Relaxed structures: Hf2Se3Te

In Hf2Se3Te, one Se atom in 12 (site 2 of 3) was replaced by As, Sb or I. All runs used one cell of 24 atoms, in which the atoms and the lattice relaxed.

As substituting for Se (site 2 of 3) in Hf2Se3Te (P3m1), 1 in 12, relaxed in PBE+D3(BJ) (VASP):
{"group": "P3m1", "cell": {"a": 7.48, "c": 12.334}, "sites": [["As", "1a", 0, 0, 0.8661], ["Hf", "1b", "1/3", "2/3", 0.5161], ["Hf", "1b", "1/3", "2/3", 0.9953], ["Hf", "3d", 0.3279, 0.164, 0.9939], ["Hf", "3d", 0.3333, 0.1666, 0.5148], ["Se", "1c", "2/3", "1/3", 0.1216], ["Se", "1c", "2/3", "1/3", 0.6382], ["Se", "3d", 0.0014, 0.5007, 0.8682], ["Se", "3d", 0.1658, 0.3315, 0.6392], ["Se", "3d", 0.1676, 0.3352, 0.1241], ["Te", "1a", 0, 0, 0.3603], ["Te", "3d", 0.0007, 0.5003, 0.3606]]}

Sb substituting for Se (site 2 of 3) in Hf2Se3Te (P3m1), 1 in 12, relaxed in PBE+D3(BJ) (VASP):
{"group": "P3m1", "cell": {"a": 7.48, "c": 12.517}, "sites": [["Hf", "1b", "1/3", "2/3", 0.5147], ["Hf", "1b", "1/3", "2/3", 0.9964], ["Hf", "3d", 0.3338, 0.1669, 0.5126], ["Hf", "3d", 0.3352, 0.1676, 0.0001], ["Sb", "1a", 0, 0, 0.8481], ["Se", "1c", "2/3", "1/3", 0.1258], ["Se", "1c", "2/3", "1/3", 0.6354], ["Se", "3d", 0.0005, 0.5002, 0.8718], ["Se", "3d", 0.1655, 0.331, 0.6359], ["Se", "3d", 0.1673, 0.3347, 0.1243], ["Te", "1a", 0, 0, 0.3612], ["Te", "3d", 0.0014, 0.5007, 0.3615]]}

I substituting for Se (site 2 of 3) in Hf2Se3Te (P3m1), 1 in 12, relaxed in PBE+D3(BJ) (VASP):
{"group": "P3m1", "cell": {"a": 7.505, "c": 12.643}, "sites": [["Hf", "1b", "1/3", "2/3", 0.5099], ["Hf", "1b", "1/3", "2/3", 0.9987], ["Hf", "3d", 0.3337, 0.1669, 0.5114], ["Hf", "3d", 0.3463, 0.1731, 0.0027], ["I", "1a", 0, 0, 0.8532], ["Se", "1c", "2/3", "1/3", 0.1308], ["Se", "1c", "2/3", "1/3", 0.6328], ["Se", "3d", 0.1653, 0.3306, 0.1221], ["Se", "3d", 0.1678, 0.3355, 0.6316], ["Se", "3d", 0.5009, 0.0018, 0.8745], ["Te", "1a", 0, 0, 0.3624], ["Te", "3d", 0.5001, 0.0003, 0.3617]]}
